Relaxed structures: Zr3Ti4NiSi8

One point defect at a time was put into Zr3Ti4NiSi8: Si vacancy (site 1 of 8); Si vacancy (site 4 of 8); Ni interstitial. The perfect cell has 32 atoms. Its lattice was held, and the atoms relaxed.

Zr3Ti4NiSi8 (Pm), relaxed in r2SCAN:
{"group": "Pm", "cell": {"a": 5.133, "b": 3.711, "c": 13.045, "beta": 93.15}, "sites": [["Ni", "1a", 0.5693, 0, 0.6842], ["Si", "1a", 0.1139, 0, 0.7233], ["Si", "1a", 0.1504, 0, 0.2263], ["Si", "1a", 0.3469, 0, 0.9626], ["Si", "1a", 0.4062, 0, 0.4996], ["Si", "1b", 0.6311, 0.5, 0.0085], ["Si", "1b", 0.6829, 0.5, 0.5577], ["Si", "1b", 0.809, 0.5, 0.7505], ["Si", "1b", 0.868, 0.5, 0.2667], ["Ti", "1a", 0.6283, 0, 0.1541], ["Ti", "1a", 0.8454, 0, 0.8962], ["Ti", "1b", 0.1802, 0.5, 0.5993], ["Ti", "1b", 0.3353, 0.5, 0.8285], ["Zr", "1a", 0.909, 0, 0.4192], ["Zr", "1b", 0.1252, 0.5, 0.0777], ["Zr", "1b", 0.3988, 0.5, 0.3458]]}

Zr3Ti4NiSi8 (Pm), relaxed in PBEsol:
{"group": "Pm", "cell": {"a": 5.105, "b": 3.7, "c": 12.936, "beta": 93.62}, "sites": [["Ni", "1a", 0.5622, 0, 0.6876], ["Si", "1a", 0.1044, 0, 0.7218], ["Si", "1a", 0.1548, 0, 0.2263], ["Si", "1a", 0.342, 0, 0.9623], ["Si", "1a", 0.412, 0, 0.4994], ["Si", "1b", 0.6308, 0.5, 0.0084], ["Si", "1b", 0.6927, 0.5, 0.556], ["Si", "1b", 0.8016, 0.5, 0.7518], ["Si", "1b", 0.8697, 0.5, 0.2664], ["Ti", "1a", 0.6299, 0, 0.1539], ["Ti", "1a", 0.8408, 0, 0.8962], ["Ti", "1b", 0.1882, 0.5, 0.5987], ["Ti", "1b", 0.3285, 0.5, 0.8281], ["Zr", "1a", 0.9137, 0, 0.4189], ["Zr", "1b", 0.1259, 0.5, 0.0779], ["Zr", "1b", 0.4029, 0.5, 0.3461]]}

Zr3Ti4NiSi8 (Pm), relaxed in r2SCAN+rVV10:
{"group": "Pm", "cell": {"a": 5.125, "b": 3.705, "c": 13.011, "beta": 93.21}, "sites": [["Ni", "1a", 0.5682, 0, 0.6845], ["Si", "1a", 0.1126, 0, 0.7231], ["Si", "1a", 0.1508, 0, 0.2263], ["Si", "1a", 0.3464, 0, 0.9624], ["Si", "1a", 0.4071, 0, 0.4997], ["Si", "1b", 0.631, 0.5, 0.0085], ["Si", "1b", 0.6839, 0.5, 0.5576], ["Si", "1b", 0.8085, 0.5, 0.7506], ["Si", "1b", 0.8683, 0.5, 0.2667], ["Ti", "1a", 0.6284, 0, 0.1541], ["Ti", "1a", 0.8449, 0, 0.8962], ["Ti", "1b", 0.1809, 0.5, 0.5991], ["Ti", "1b", 0.3348, 0.5, 0.8283], ["Zr", "1a", 0.9096, 0, 0.4194], ["Zr", "1b", 0.1252, 0.5, 0.0777], ["Zr", "1b", 0.3993, 0.5, 0.3459]]}

A neutral Si vacancy (site 1 of 8) in Zr3Ti4NiSi8 (Pm), 32-atom cell, relaxed in r2SCAN:
31
Lattice="-5.1316 3.711 0.1394 5.1316 3.711 -0.1394 0.3627 3.711 -13.04" pbc="T T T"
Si -1.528 5.567 -12.869
Si -1.516 9.278 -12.809
Zr 0.994 5.567 -12.006
Zr 0.988 9.278 -12.045
Ti 3.513 7.472 -11.118
Ti -1.618 7.372 -10.979
Si 0.95 3.655 -10.072
Si 0.95 7.478 -10.072
Si -0.388 5.567 -9.528
Zr 2.312 5.567 -8.618
Zr -2.841 5.567 -8.449
Zr -0.264 3.735 -7.527
Zr -0.264 7.399 -7.527
Si 2.263 3.717 -6.602
Si 2.263 7.416 -6.602
Si 3.664 5.567 -5.915
Si -1.478 5.567 -5.735
Ti 1.072 5.567 -5.265
Ti -4.063 5.567 -5.135
Ni 3.067 3.713 -4.229
Ni -2.064 3.709 -4.089
Si 0.695 3.709 -3.634
Si 0.695 7.424 -3.634
Si -0.875 1.856 -3.227
Si -0.872 5.567 -3.224
Ti 1.802 5.567 -2.293
Ti -3.334 5.567 -2.145
Ti 4.378 3.708 -1.482
Ti -0.754 3.714 -1.343
Si 1.795 3.706 -0.527
Si -3.337 3.716 -0.388

A neutral Si vacancy (site 1 of 8) in Zr3Ti4NiSi8 (Pm), 32-atom cell, relaxed in PBEsol:
31
Lattice="-5.1022 3.6995 0.159 5.1022 3.6995 -0.159 0.4136 3.6995 -12.9297" pbc="T T T"
Si -1.473 5.549 -12.747
Si -1.463 9.249 -12.699
Zr 1.037 5.549 -11.909
Zr 1.028 9.249 -11.943
Ti 3.547 7.437 -11.033
Ti -1.555 7.361 -10.874
Si 1.012 3.641 -9.99
Si 1.012 7.457 -9.99
Si -0.335 5.549 -9.446
Zr 2.371 5.549 -8.564
Zr -2.765 5.549 -8.358
Zr -0.202 3.717 -7.469
Zr -0.202 7.381 -7.469
Si 2.311 3.708 -6.563
Si 2.311 7.39 -6.563
Si 3.718 5.549 -5.89
Si -1.392 5.549 -5.703
Ti 1.128 5.549 -5.237
Ti -3.97 5.549 -5.086
Ni 3.025 3.704 -4.16
Ni -2.077 3.696 -4.001
Si 0.657 3.699 -3.624
Si 0.657 7.4 -3.624
Si -0.898 1.85 -3.172
Si -0.896 5.549 -3.178
Ti 1.762 5.549 -2.285
Ti -3.343 5.549 -2.123
Ti 4.331 3.695 -1.484
Ti -0.772 3.704 -1.325
Si 1.759 3.695 -0.532
Si -3.343 3.704 -0.373

A neutral Si vacancy (site 1 of 8) in Zr3Ti4NiSi8 (Pm), 32-atom cell, relaxed in r2SCAN+rVV10:
31
Lattice="-5.1235 3.7052 0.1417 5.1235 3.7052 -0.1417 0.3689 3.7052 -13.0062" pbc="T T T"
Si -1.52 5.558 -12.833
Si -1.508 9.263 -12.776
Zr 0.999 5.558 -11.976
Zr 0.992 9.263 -12.015
Ti 3.513 7.456 -11.088
Ti -1.61 7.365 -10.946
Si 0.954 3.647 -10.046
Si 0.954 7.468 -10.046
Si -0.381 5.558 -9.502
Zr 2.32 5.558 -8.601
Zr -2.83 5.558 -8.423
Zr -0.258 3.726 -7.506
Zr -0.258 7.389 -7.506
Si 2.265 3.712 -6.587
Si 2.265 7.404 -6.587
Si 3.665 5.558 -5.899
Si -1.468 5.558 -5.721
Ti 1.076 5.558 -5.254
Ti -4.05 5.558 -5.122
Ni 3.063 3.708 -4.22
Ni -2.061 3.703 -4.078
Si 0.691 3.704 -3.626
Si 0.691 7.412 -3.626
Si -0.874 1.853 -3.214
Si -0.871 5.558 -3.213
Ti 1.799 5.558 -2.291
Ti -3.329 5.558 -2.142
Ti 4.369 3.702 -1.48
Ti -0.755 3.708 -1.338
Si 1.789 3.7 -0.528
Si -3.334 3.71 -0.387

A neutral Si vacancy (site 4 of 8) in Zr3Ti4NiSi8 (Pm), 32-atom cell, relaxed in r2SCAN:
31
Lattice="-5.1316 3.711 0.1394 5.1316 3.711 -0.1394 0.3627 3.711 -13.04" pbc="T T T"
Si -1.531 5.567 -12.867
Zr 0.916 9.278 -12.109
Zr 1.01 5.567 -12.038
Ti 3.488 7.508 -11.064
Ti -1.643 7.336 -10.925
Si 1.014 3.699 -10.123
Si 1.014 7.434 -10.123
Si -0.46 9.278 -9.601
Si -0.419 5.567 -9.522
Zr 2.261 5.567 -8.605
Zr -2.871 5.567 -8.46
Zr -0.284 3.701 -7.557
Zr -0.284 7.432 -7.557
Si 2.242 3.711 -6.597
Si 2.242 7.422 -6.597
Si 3.637 5.567 -5.875
Si -1.492 5.567 -5.729
Ti 1.053 5.567 -5.264
Ti -4.076 5.567 -5.129
Ni 3.089 3.7 -4.249
Ni -2.042 3.722 -4.109
Si 0.699 3.714 -3.625
Si 0.699 7.419 -3.625
Si -0.875 1.856 -3.217
Si -0.891 5.567 -3.117
Ti 1.765 5.567 -2.247
Ti -3.35 5.567 -2.145
Ti 4.424 3.78 -1.489
Ti -0.707 3.642 -1.35
Si 1.923 3.655 -0.491
Si -3.209 3.767 -0.352

A neutral Si vacancy (site 4 of 8) in Zr3Ti4NiSi8 (Pm), 32-atom cell, relaxed in PBEsol:
31
Lattice="-5.1022 3.6995 0.159 5.1022 3.6995 -0.159 0.4136 3.6995 -12.9297" pbc="T T T"
Si -1.478 5.549 -12.748
Zr 0.941 9.249 -12.017
Zr 1.05 5.549 -11.939
Ti 3.521 7.473 -10.99
Ti -1.581 7.325 -10.831
Si 1.068 3.685 -10.045
Si 1.068 7.414 -10.045
Si -0.41 9.249 -9.509
Si -0.37 5.549 -9.443
Zr 2.301 5.549 -8.539
Zr -2.798 5.549 -8.376
Zr -0.228 3.692 -7.492
Zr -0.228 7.407 -7.492
Si 2.285 3.698 -6.556
Si 2.285 7.401 -6.556
Si 3.687 5.549 -5.853
Si -1.411 5.549 -5.677
Ti 1.113 5.549 -5.234
Ti -3.993 5.549 -5.076
Ni 3.047 3.689 -4.183
Ni -2.055 3.71 -4.024
Si 0.669 3.704 -3.607
Si 0.669 7.395 -3.607
Si -0.887 1.85 -3.171
Si -0.9 5.549 -3.074
Ti 1.746 5.549 -2.244
Ti -3.342 5.549 -2.12
Ti 4.377 3.763 -1.491
Ti -0.725 3.636 -1.332
Si 1.887 3.64 -0.498
Si -3.216 3.759 -0.339

A neutral Si vacancy (site 4 of 8) in Zr3Ti4NiSi8 (Pm), 32-atom cell, relaxed in r2SCAN+rVV10:
31
Lattice="-5.1235 3.7052 0.1417 5.1235 3.7052 -0.1417 0.3689 3.7052 -13.0062" pbc="T T T"
Si -1.524 5.558 -12.832
Zr 0.912 9.263 -12.082
Zr 1.014 5.558 -12.007
Ti 3.489 7.493 -11.039
Ti -1.634 7.328 -10.897
Si 1.019 3.692 -10.098
Si 1.019 7.423 -10.098
Si -0.454 9.263 -9.574
Si -0.413 5.558 -9.497
Zr 2.263 5.558 -8.582
Zr -2.86 5.558 -8.436
Zr -0.278 3.696 -7.535
Zr -0.278 7.42 -7.535
Si 2.245 3.705 -6.58
Si 2.245 7.411 -6.58
Si 3.638 5.558 -5.861
Si -1.481 5.558 -5.712
Ti 1.058 5.558 -5.253
Ti -4.065 5.558 -5.115
Ni 3.082 3.696 -4.237
Ni -2.042 3.715 -4.095
Si 0.696 3.708 -3.617
Si 0.696 7.408 -3.617
Si -0.873 1.853 -3.205
Si -0.889 5.558 -3.11
Ti 1.764 5.558 -2.245
Ti -3.342 5.558 -2.141
Ti 4.415 3.77 -1.486
Ti -0.709 3.64 -1.344
Si 1.919 3.647 -0.492
Si -3.205 3.764 -0.35

A neutral Ni interstitial in Zr3Ti4NiSi8 (Pm), 32-atom cell, relaxed in r2SCAN:
33
Lattice="-5.1316 3.711 0.1394 5.1316 3.711 -0.1394 0.3627 3.711 -13.04" pbc="T T T"
Si -1.573 5.558 -12.849
Si -1.573 9.286 -12.849
Zr 0.946 5.593 -12.041
Zr 0.946 9.251 -12.041
Ti 3.54 7.422 -11.123
Ti -1.589 7.422 -10.967
Si 1.073 3.711 -10.133
Si 1.073 7.422 -10.133
Si -0.387 5.568 -9.576
Si -0.387 9.277 -9.576
Zr 2.311 5.582 -8.629
Zr -2.821 5.551 -8.489
Zr -0.197 3.711 -7.607
Zr -0.212 7.422 -7.601
Si 2.343 3.711 -6.684
Si 2.269 7.422 -6.573
Si 3.762 5.676 -6.061
Si -1.369 5.457 -5.922
Ti 1.164 5.498 -5.234
Ti -3.967 5.635 -5.094
Ni -1.09 7.422 -4.901
Ni -2.124 3.711 -4.016
Si 0.344 3.711 -3.59
Si 0.728 7.422 -3.63
Si -1.06 1.772 -3.205
Ni 2.558 3.711 -3.207
Si -1.06 5.65 -3.205
Ti 1.602 1.744 -2.181
Ti 1.602 5.678 -2.181
Ti 4.413 3.711 -1.358
Ti -0.873 3.711 -1.283
Si 1.764 3.711 -0.589
Si -3.346 3.711 -0.267

A neutral Ni interstitial in Zr3Ti4NiSi8 (Pm), 32-atom cell, relaxed in PBEsol:
33
Lattice="-5.1022 3.6995 0.159 5.1022 3.6995 -0.159 0.4136 3.6995 -12.9297" pbc="T T T"
Si -1.509 5.541 -12.729
Si -1.509 9.257 -12.729
Zr 0.995 5.575 -11.939
Zr 0.995 9.223 -11.939
Ti 3.569 7.399 -11.043
Ti -1.532 7.399 -10.865
Si 1.124 3.7 -10.052
Si 1.121 7.399 -10.052
Si -0.345 5.552 -9.495
Si -0.345 9.247 -9.495
Zr 2.343 5.569 -8.563
Zr -2.759 5.53 -8.404
Zr -0.155 3.7 -7.554
Zr -0.174 7.399 -7.537
Si 2.36 3.7 -6.655
Si 2.288 7.399 -6.529
Si 3.805 5.674 -6.031
Si -1.297 5.424 -5.872
Ti 1.216 5.476 -5.192
Ti -3.886 5.623 -5.033
Ni -1.077 7.399 -4.86
Ni -2.114 3.7 -3.939
Si 0.323 3.7 -3.588
Si 0.73 7.399 -3.601
Si 4.033 5.461 -3.312
Ni 2.528 3.7 -3.205
Si -1.07 5.638 -3.153
Ti 1.583 1.74 -2.167
Ti 1.583 5.659 -2.167
Ti 4.378 3.7 -1.356
Ti -0.874 3.7 -1.268
Si 1.733 3.7 -0.592
Si -3.339 3.7 -0.25

A neutral Ni interstitial in Zr3Ti4NiSi8 (Pm), 32-atom cell, relaxed in r2SCAN+rVV10:
33
Lattice="-5.1235 3.7052 0.1417 5.1235 3.7052 -0.1417 0.3689 3.7052 -13.0062" pbc="T T T"
Si -1.564 5.549 -12.814
Si -1.564 9.271 -12.814
Zr 0.952 5.585 -12.01
Zr 0.952 9.236 -12.01
Ti 3.539 7.41 -11.096
Ti -1.581 7.41 -10.937
Si 1.078 3.705 -10.108
Si 1.077 7.41 -10.106
Si -0.382 5.559 -9.551
Si -0.382 9.262 -9.551
Zr 2.313 5.574 -8.606
Zr -2.811 5.542 -8.464
Zr -0.191 3.705 -7.587
Zr -0.208 7.41 -7.579
Si 2.344 3.705 -6.666
Si 2.268 7.41 -6.556
Si 3.764 5.67 -6.044
Si -1.359 5.445 -5.903
Ti 1.169 5.489 -5.22
Ti -3.955 5.627 -5.079
Ni -1.084 7.41 -4.888
Ni -2.121 3.705 -4.004
Si 0.342 3.705 -3.584
Si 0.729 7.41 -3.62
Si -1.06 1.769 -3.195
Ni 2.553 3.705 -3.207
Si -1.06 5.642 -3.195
Ti 1.599 1.742 -2.177
Ti 1.599 5.668 -2.177
Ti 4.405 3.705 -1.357
Ti -0.873 3.705 -1.28
Si 1.758 3.705 -0.59
Si -3.342 3.705 -0.266
